Relaxed structures: Si4Ge3Sn

Biaxial strain was applied to Si4Ge3Sn in the (010) plane. Positive strain is tensile. Indices refer to the conventional cell of the ordered crystal (Pmm2). On the cubic axes of the simpler crystal in which Ge and Sn aren't told apart, (010) is of the type {110}. The atoms and the rest of the lattice relaxed, so that the only stress is the imposed one.

Si4Ge3Sn (Pmm2), relaxed in LDA (Quantum ESPRESSO):
{"group": "Pmm2", "cell": {"a": 3.966, "b": 7.945, "c": 5.597}, "sites": [["Ge", "1c", 0.5, 0, 0.0011], ["Ge", "2g", 0, 0.2417, 0.5002], ["Si", "1a", 0, 0, 0.759], ["Si", "1b", 0, 0.5, 0.7211], ["Si", "2h", 0.5, 0.2365, 0.2592], ["Sn", "1d", 0.5, 0.5, 0.0001]]}

Si4Ge3Sn (Pmm2), relaxed in revTPSS (VASP):
{"group": "Pmm2", "cell": {"a": 4.016, "b": 8.045, "c": 5.671}, "sites": [["Ge", "1c", 0.5, 0, 0.0011], ["Ge", "2g", 0, 0.2414, 0.5002], ["Si", "1a", 0, 0, 0.7593], ["Si", "1b", 0, 0.5, 0.7206], ["Si", "2h", 0.5, 0.2363, 0.2593], ["Sn", "1d", 0.5, 0.5, 0]]}

Si4Ge3Sn (Pmm2), +1.5% biaxial strain in the (010) plane, relaxed in r2SCAN (VASP):
{"group": "Pmm2", "cell": {"a": 4.062, "b": 7.967, "c": 5.74}, "sites": [["Ge", "1c", 0.5, 0, 0.0007], ["Ge", "2g", 0, 0.2417, 0.4991], ["Si", "1a", 0, 0, 0.7599], ["Si", "1b", 0, 0.5, 0.7231], ["Si", "2h", 0.5, 0.2367, 0.2602], ["Sn", "1d", 0.5, 0.5, 0.9976]]}

Si4Ge3Sn (Pmm2), +1.5% biaxial strain in the (010) plane, relaxed in PBEsol (GPAW):
{"group": "Pmm2", "cell": {"a": 4.067, "b": 7.968, "c": 5.737}, "sites": [["Ge", "1c", 0.5, 0, 0.0002], ["Ge", "2g", 0, 0.2419, 0.4989], ["Si", "1a", 0, 0, 0.7599], ["Si", "1b", 0, 0.5, 0.7242], ["Si", "2h", 0.5, 0.2372, 0.2601], ["Sn", "1d", 0.5, 0.5, 0.9977]]}

Si4Ge3Sn (Pmm2), +3% biaxial strain in the (010) plane, relaxed in r2SCAN (VASP):
{"group": "Pmm2", "cell": {"a": 4.122, "b": 7.926, "c": 5.824}, "sites": [["Ge", "1c", 0.5, 0, 0.0004], ["Ge", "2g", 0, 0.2417, 0.4983], ["Si", "1a", 0, 0, 0.7607], ["Si", "1b", 0, 0.5, 0.7247], ["Si", "2h", 0.5, 0.2369, 0.261], ["Sn", "1d", 0.5, 0.5, 0.9957]]}

Si4Ge3Sn (Pmm2), +3% biaxial strain in the (010) plane, relaxed in PBEsol (GPAW):
{"group": "Pmm2", "cell": {"a": 4.127, "b": 7.921, "c": 5.822}, "sites": [["Ge", "1c", 0.5, 0, 0.9996], ["Ge", "2g", 0, 0.2418, 0.498], ["Si", "1a", 0, 0, 0.7608], ["Si", "1b", 0, 0.5, 0.7258], ["Si", "2h", 0.5, 0.2374, 0.261], ["Sn", "1d", 0.5, 0.5, 0.9957]]}

Si4Ge3Sn (Pmm2), +4.5% biaxial strain in the (010) plane, relaxed in r2SCAN (VASP):
{"group": "Pmm2", "cell": {"a": 4.182, "b": 7.893, "c": 5.909}, "sites": [["Ge", "1c", 0.5, 0, 0.0004], ["Ge", "2g", 0, 0.2418, 0.4977], ["Si", "1a", 0, 0, 0.7611], ["Si", "1b", 0, 0.5, 0.726], ["Si", "2h", 0.5, 0.2372, 0.2615], ["Sn", "1d", 0.5, 0.5, 0.9941]]}

Si4Ge3Sn (Pmm2), +4.5% biaxial strain in the (010) plane, relaxed in PBEsol (GPAW):
{"group": "Pmm2", "cell": {"a": 4.187, "b": 7.873, "c": 5.907}, "sites": [["Ge", "1c", 0.5, 0, 0.9991], ["Ge", "2g", 0, 0.2418, 0.4968], ["Si", "1a", 0, 0, 0.7615], ["Si", "1b", 0, 0.5, 0.7274], ["Si", "2h", 0.5, 0.2375, 0.2622], ["Sn", "1d", 0.5, 0.5, 0.9939]]}

Si4Ge3Sn (Pmm2), +4.5% biaxial strain in the (010) plane, relaxed in LDA (Quantum ESPRESSO):
{"group": "Pmm2", "cell": {"a": 4.146, "b": 7.795, "c": 5.848}, "sites": [["Ge", "1c", 0.5, 0, 0.9991], ["Ge", "2g", 0, 0.2415, 0.4968], ["Si", "1a", 0, 0, 0.7618], ["Si", "1b", 0, 0.5, 0.7264], ["Si", "2h", 0.5, 0.237, 0.2626], ["Sn", "1d", 0.5, 0.5, 0.994]]}

Si4Ge3Sn (Pmm2), +4.5% biaxial strain in the (010) plane, relaxed in revTPSS (VASP):
{"group": "Pmm2", "cell": {"a": 4.197, "b": 7.902, "c": 5.926}, "sites": [["Ge", "1c", 0.5, 0, 0.9995], ["Ge", "2g", 0, 0.2413, 0.4973], ["Si", "1a", 0, 0, 0.7619], ["Si", "1b", 0, 0.5, 0.7257], ["Si", "2h", 0.5, 0.237, 0.2621], ["Sn", "1d", 0.5, 0.5, 0.994]]}

Si4Ge3Sn (Pmm2), +4.5% biaxial strain in the (010) plane, other dimensions held, relaxed in r2SCAN (VASP):
{"group": "Pmm2", "cell": {"a": 4.182, "b": 8.014, "c": 5.909}, "sites": [["Ge", "1c", 0.5, 0, 0.0013], ["Ge", "2g", 0, 0.2421, 0.4984], ["Si", "1a", 0, 0, 0.7602], ["Si", "1b", 0, 0.5, 0.7254], ["Si", "2h", 0.5, 0.2373, 0.2606], ["Sn", "1d", 0.5, 0.5, 0.9952]]}

Si4Ge3Sn (Pmm2), +4.5% biaxial strain in the (010) plane, other dimensions held, relaxed in PBEsol (GPAW):
{"group": "Pmm2", "cell": {"a": 4.187, "b": 8.025, "c": 5.907}, "sites": [["Ge", "1c", 0.5, 0, 0.0005], ["Ge", "2g", 0, 0.2422, 0.4981], ["Si", "1a", 0, 0, 0.7603], ["Si", "1b", 0, 0.5, 0.7265], ["Si", "2h", 0.5, 0.2376, 0.2606], ["Sn", "1d", 0.5, 0.5, 0.9953]]}
